Relaxed structures: InGa2Al2N5

One point defect at a time was put into InGa2Al2N5: Ga-on-Al antisite; Ga vacancy; In-on-Ga antisite. The perfect cell has 30 atoms. Its lattice was held, and the atoms relaxed.

InGa2Al2N5 (Imm2), relaxed in HSE06:
{"group": "Imm2", "cell": {"a": 3.201, "b": 16.066, "c": 4.535}, "sites": [["Al", "4d", 0, 0.3966, 0.999], ["Ga", "4d", 0, 0.2026, 0.0026], ["In", "2a", 0, 0, 0.0009], ["N", "2b", 0, 0.5, 0.1952], ["N", "4d", 0, 0.1088, 0.2731], ["N", "4d", 0, 0.3026, 0.2522]]}

InGa2Al2N5 (Imm2), relaxed in PBEsol:
{"group": "Imm2", "cell": {"a": 3.205, "b": 16.094, "c": 4.537}, "sites": [["Al", "4d", 0, 0.3965, 0.0011], ["Ga", "4d", 0, 0.2027, 0.9976], ["In", "2a", 0, 0, 0.9985], ["N", "2b", 0, 0.5, 0.8056], ["N", "4d", 0, 0.109, 0.7269], ["N", "4d", 0, 0.3025, 0.7474]]}

InGa2Al2N5 (Imm2), relaxed in r2SCAN:
{"group": "Imm2", "cell": {"a": 3.203, "b": 16.083, "c": 4.542}, "sites": [["Al", "4d", 0, 0.1036, 0.9989], ["Ga", "4d", 0, 0.2973, 0.0028], ["In", "2b", 0, 0.5, 0.001], ["N", "2a", 0, 0, 0.1932], ["N", "4d", 0, 0.1973, 0.2525], ["N", "4d", 0, 0.3909, 0.2738]]}

InGa2Al2N5 (Imm2), relaxed in r2SCAN+rVV10:
{"group": "Imm2", "cell": {"a": 3.197, "b": 16.055, "c": 4.533}, "sites": [["Al", "4d", 0, 0.3964, 0.0011], ["Ga", "4d", 0, 0.2028, 0.9973], ["In", "2a", 0, 0, 0.9987], ["N", "2b", 0, 0.5, 0.807], ["N", "4d", 0, 0.1092, 0.7263], ["N", "4d", 0, 0.3027, 0.7475]]}

A neutral Ga-on-Al antisite in InGa2Al2N5 (Imm2), 30-atom cell, relaxed in HSE06:
30
Lattice="-3.201 0 -4.5352 -6.402 0 4.5352 1.6005 8.033 2.2676" pbc="T T T"
N -4.801 0.001 -3.152
Al -4.8 1.663 -2.263
Al -1.6 1.674 -2.262
N -3.2 1.749 -1.239
N -6.401 1.751 -1.244
N -3.201 4.862 -1.144
In -6.395 0.003 -0.014
In -3.205 0.009 0.003
In -0.003 0.01 -0.005
Ga -6.404 3.253 -0.012
Ga -3.2 3.256 -0.012
Al -3.209 6.372 0.003
Ga 0.001 6.371 0.003
N -4.801 6.283 1.03
N -8.005 3.173 1.12
N -4.8 3.166 1.118
N -1.6 3.172 1.124
N -1.641 6.288 1.059
N -7.998 0.043 1.354
Ga -4.796 4.771 2.249
Al -4.804 1.661 2.271
Ga -8.003 4.77 2.257
Ga -1.606 4.773 2.264
N -6.404 1.747 3.293
N -6.398 4.818 3.37
N -3.205 4.859 3.396
N -3.205 8.032 3.654
Ga -6.401 3.244 4.525
Al -3.194 6.37 4.54
N -4.762 6.287 5.595

A neutral Ga-on-Al antisite in InGa2Al2N5 (Imm2), 30-atom cell, relaxed in PBEsol:
30
Lattice="-3.2052 0 -4.5374 -6.4104 0 4.5374 1.6026 8.047 2.2687" pbc="T T T"
N -4.808 0.001 -3.15
Al -4.807 1.668 -2.264
Al -1.602 1.678 -2.262
N -6.41 1.758 -1.245
N -3.204 1.756 -1.239
N -3.205 4.868 -1.146
In -6.403 0.002 -0.017
In -3.209 0.009 0
Ga -6.412 3.261 -0.011
Ga -3.204 3.263 -0.01
Al -3.213 6.381 0.002
Ga 0.001 6.379 0.002
N -4.807 6.29 1.03
N -8.015 3.181 1.12
N -4.807 3.174 1.117
N -1.602 3.18 1.123
N -1.641 6.295 1.058
N -8.009 0.04 1.359
N -4.812 -0.001 1.39
Al -4.81 1.666 2.273
Ga -8.015 4.777 2.259
Ga -4.802 4.778 2.251
Ga -1.607 4.78 2.265
N -6.412 1.754 3.295
N -6.407 4.826 3.37
N -3.209 4.866 3.395
In -6.414 0.009 4.529
Ga -6.41 3.252 4.529
Al -3.198 6.38 4.541
N -4.77 6.293 5.597

A neutral Ga-on-Al antisite in InGa2Al2N5 (Imm2), 30-atom cell, relaxed in r2SCAN:
30
Lattice="-3.2026 0 -4.5424 -6.4052 0 4.5424 1.6013 8.0415 2.2712" pbc="T T T"
N -4.804 0.001 -3.148
Al -4.803 1.667 -2.266
Al -1.6 1.679 -2.264
N -6.404 1.758 -1.249
N -3.202 1.757 -1.244
N -3.203 4.868 -1.147
In -6.398 0.002 -0.014
In -3.206 0.009 0.002
In -0.004 0.009 -0.006
Ga -6.407 3.258 -0.013
Ga -3.201 3.261 -0.012
Al -3.211 6.376 0.002
Ga 0.001 6.375 0.003
N -4.803 6.284 1.028
N -8.009 3.176 1.122
N -4.803 3.168 1.119
N -1.6 3.174 1.125
N -1.642 6.289 1.058
N -8.003 0.044 1.366
Al -4.806 1.665 2.276
Ga -8.008 4.774 2.26
Ga -4.798 4.774 2.252
Ga -1.606 4.776 2.266
N -6.407 1.755 3.296
N -6.402 4.824 3.374
N -3.206 4.865 3.4
N -3.206 8.04 3.669
Ga -6.404 3.249 4.532
Al -3.195 6.375 4.547
N -4.764 6.287 5.601

A neutral Ga-on-Al antisite in InGa2Al2N5 (Imm2), 30-atom cell, relaxed in r2SCAN+rVV10:
30
Lattice="-3.1965 0 -4.5334 -6.393 0 4.5334 1.5983 8.0276 2.2667" pbc="T T T"
N -4.795 0.001 -3.141
Al -4.794 1.665 -2.262
Al -1.597 1.676 -2.26
N -6.392 1.756 -1.246
N -3.196 1.755 -1.241
N -3.196 4.86 -1.145
In -6.386 0.002 -0.015
In -3.2 0.009 0.001
Ga -6.395 3.254 -0.012
Ga -3.195 3.256 -0.012
Al -3.205 6.365 0.002
Ga 0.001 6.364 0.003
N -4.794 6.272 1.026
N -7.994 3.171 1.119
N -4.793 3.163 1.117
N -1.597 3.169 1.122
N -1.639 6.277 1.056
N -7.987 0.043 1.364
Ga -4.789 4.766 2.248
Al -4.797 1.662 2.271
Ga -7.993 4.765 2.256
Ga -1.603 4.767 2.262
N -6.395 1.752 3.289
N -6.389 4.816 3.367
N -3.2 4.857 3.392
N -3.2 8.027 3.662
In -6.397 0.008 4.526
Ga -6.392 3.245 4.524
Al -3.189 6.364 4.538
N -4.755 6.276 5.59

A neutral Ga vacancy in InGa2Al2N5 (Imm2), 30-atom cell, spin-polarized, relaxed in PBEsol:
29
Lattice="-3.2052 0 -4.5374 -6.4104 0 4.5374 1.6026 8.047 2.2687" pbc="T T T"
N -4.8 0 -3.152
Al -4.809 1.661 -2.252
N -6.42 1.733 -1.241
N -3.195 1.746 -1.246
N -3.19 4.862 -1.161
In -3.212 0.011 0.013
Ga -6.431 3.257 -0.028
Ga -3.187 3.276 -0.02
Al -3.176 6.365 -0.006
Al 0.001 6.415 0.024
N -4.801 6.424 0.92
N -4.803 2.992 0.968
N -1.601 6.305 1.048
N -8.014 3.179 1.113
N -1.605 3.17 1.13
N -8.014 0.016 1.392
N -4.818 0.002 1.395
Ga -8.005 4.784 2.228
Ga -1.599 4.78 2.244
Al -8.007 1.679 2.273
Al -4.816 1.668 2.293
In -4.811 8.02 2.279
N -6.413 1.761 3.303
N -6.592 4.884 3.512
N -3.037 4.868 3.503
In -6.405 0.01 4.535
Ga -6.406 3.264 4.524
Al -3.237 6.388 4.552
N -4.819 6.308 5.572

A neutral Ga vacancy in InGa2Al2N5 (Imm2), 30-atom cell, spin-polarized, relaxed in r2SCAN:
29
Lattice="-3.2026 0 -4.5424 -6.4052 0 4.5424 1.6013 8.0415 2.2712" pbc="T T T"
N -4.797 0 -3.15
Al -4.807 1.661 -2.255
Al -1.597 1.676 -2.266
N -3.194 1.749 -1.25
N -6.415 1.733 -1.244
N -3.187 4.866 -1.163
In -3.21 0.011 0.014
Ga -6.434 3.248 -0.032
Ga -3.179 3.276 -0.028
Al -3.176 6.362 -0.005
Al 0 6.416 0.026
N -4.798 6.411 0.925
N -4.8 2.983 0.967
N -1.599 6.301 1.043
N -8.008 3.174 1.116
N -1.603 3.166 1.131
N -8.008 0.017 1.399
N -4.813 0.002 1.403
Ga -8.003 4.783 2.224
Ga -1.592 4.779 2.24
Al -4.808 1.66 2.299
In -4.805 8.012 2.287
N -6.407 1.761 3.302
N -6.588 4.884 3.516
N -3.031 4.868 3.51
In -6.402 0.011 4.544
Ga -6.401 3.255 4.53
Al -3.232 6.39 4.56
N -4.814 6.303 5.573

A neutral Ga vacancy in InGa2Al2N5 (Imm2), 30-atom cell, spin-polarized, relaxed in r2SCAN+rVV10:
29
Lattice="-3.1965 0 -4.5334 -6.393 0 4.5334 1.5983 8.0276 2.2667" pbc="T T T"
Al -4.797 1.658 -2.25
Al -1.594 1.674 -2.261
N -6.402 1.73 -1.239
N -3.188 1.748 -1.246
N -3.181 4.857 -1.162
N -3.191 8.026 -0.874
In -3.203 0.01 0.013
In 0.002 0.011 0.002
Ga -6.423 3.246 -0.032
Ga -3.173 3.272 -0.027
Al -3.171 6.348 -0.003
Al 0.002 6.406 0.023
N -4.79 6.385 0.93
N -4.791 2.988 0.969
N -1.594 6.288 1.039
N -7.993 3.169 1.114
N -1.599 3.16 1.127
N -7.992 0.018 1.395
N -4.803 0.004 1.402
Ga -7.987 4.774 2.219
Ga -1.59 4.77 2.234
Al -4.799 1.661 2.296
In -4.795 7.994 2.28
N -6.395 1.758 3.296
N -6.568 4.876 3.504
N -3.033 4.861 3.495
Ga -6.387 3.251 4.52
Al -3.226 6.378 4.552
N -4.805 6.293 5.563

A neutral In-on-Ga antisite in InGa2Al2N5 (Imm2), 30-atom cell, relaxed in HSE06:
30
Lattice="-3.201 0 -4.5352 -6.402 0 4.5352 1.6005 8.033 2.2676" pbc="T T T"
N -4.786 0.019 -3.178
Al -4.803 1.662 -2.267
Ga -1.627 4.777 -2.278
N -6.415 1.747 -1.265
N -3.192 1.74 -1.26
N -3.198 4.868 -1.134
In -6.406 0.039 -0.001
In -3.207 0.016 0.004
Ga -6.396 3.221 -0.016
Ga -3.184 3.239 -0.037
Ga -0.023 3.24 0.013
Al -3.186 6.402 -0.012
Al -0.025 6.385 0.032
N -4.788 3.036 1.041
N -4.785 6.407 0.97
N -8.002 3.169 1.12
N -1.614 3.173 1.139
N -1.616 6.304 1.054
Al -4.804 1.622 2.26
Al -7.999 1.658 2.266
In -4.799 4.759 2.267
Ga -1.577 4.785 2.268
N -6.398 1.753 3.291
N -6.521 4.862 3.477
N -3.084 4.856 3.485
N -3.216 8.018 3.636
N -6.403 8.03 3.65
In -6.393 0.002 4.519
Al -3.19 6.391 4.546
N -4.802 6.282 5.56

A neutral In-on-Ga antisite in InGa2Al2N5 (Imm2), 30-atom cell, relaxed in PBEsol:
30
Lattice="-3.2052 0 -4.5374 -6.4104 0 4.5374 1.6026 8.047 2.2687" pbc="T T T"
N -4.792 0.019 -3.177
Al -4.809 1.667 -2.267
Ga -1.63 4.783 -2.279
N -3.196 1.747 -1.261
N -6.423 1.754 -1.266
N -3.202 4.874 -1.137
In -6.414 0.039 -0.003
In -3.212 0.017 0.002
Ga -6.405 3.227 -0.015
Ga -3.188 3.247 -0.037
Ga -0.023 3.247 0.014
Al -3.189 6.411 -0.013
Al -0.025 6.395 0.033
N -4.794 3.041 1.038
N -4.791 6.417 0.968
N -8.012 3.177 1.118
N -1.617 3.181 1.139
N -1.618 6.311 1.055
Al -4.81 1.627 2.263
Al -8.009 1.663 2.267
In -4.806 4.766 2.269
Ga -1.579 4.792 2.268
N -6.407 1.761 3.292
N -6.534 4.868 3.479
N -3.085 4.862 3.487
N -3.221 8.032 3.641
N -6.412 8.044 3.656
In -6.4 0.002 4.518
Al -3.196 6.4 4.549
N -4.808 6.288 5.563

A neutral In-on-Ga antisite in InGa2Al2N5 (Imm2), 30-atom cell, relaxed in r2SCAN:
30
Lattice="-3.2026 0 -4.5424 -6.4052 0 4.5424 1.6013 8.0415 2.2712" pbc="T T T"
N -4.788 0.02 -3.175
Al -4.805 1.666 -2.271
Ga -1.629 4.78 -2.282
N -3.193 1.748 -1.266
N -6.418 1.753 -1.271
N -3.2 4.875 -1.137
In -6.409 0.039 -0.001
In -3.209 0.018 0.004
Ga -6.399 3.224 -0.018
Ga -3.186 3.245 -0.039
Ga -0.024 3.245 0.012
Al -3.188 6.407 -0.012
Al -0.025 6.39 0.033
N -4.79 3.033 1.038
N -4.787 6.412 0.967
N -8.006 3.172 1.12
N -1.616 3.176 1.14
N -1.617 6.306 1.054
Al -4.806 1.625 2.264
Al -8.003 1.662 2.27
In -4.801 4.76 2.27
Ga -1.578 4.789 2.27
N -6.401 1.761 3.293
N -6.529 4.868 3.485
N -3.081 4.861 3.492
N -6.407 8.039 3.666
N -3.218 8.025 3.651
In -6.395 0.003 4.526
Al -3.191 6.396 4.555
N -4.804 6.283 5.566

A neutral In-on-Ga antisite in InGa2Al2N5 (Imm2), 30-atom cell, relaxed in r2SCAN+rVV10:
30
Lattice="-3.1965 0 -4.5334 -6.393 0 4.5334 1.5983 8.0276 2.2667" pbc="T T T"
N -4.778 0.02 -3.169
Al -4.796 1.664 -2.266
Ga -1.626 4.771 -2.278
N -3.187 1.746 -1.263
N -6.406 1.751 -1.268
N -3.194 4.867 -1.135
In -6.397 0.039 -0.002
In -3.203 0.018 0.003
Ga -6.387 3.219 -0.017
Ga -3.179 3.24 -0.039
Ga -0.024 3.24 0.013
Al -3.181 6.396 -0.012
Al -0.025 6.379 0.034
N -4.781 3.027 1.035
N -4.777 6.4 0.965
N -7.99 3.166 1.118
N -1.613 3.171 1.138
N -1.614 6.295 1.052
Al -4.797 1.622 2.26
Al -7.988 1.66 2.265
In -4.792 4.751 2.266
Ga -1.575 4.781 2.266
N -6.389 1.759 3.286
N -6.518 4.86 3.478
N -3.075 4.852 3.485
N -3.212 8.011 3.644
N -6.395 8.025 3.659
In -6.383 0.002 4.515
Al -3.185 6.384 4.546
N -4.795 6.271 5.555
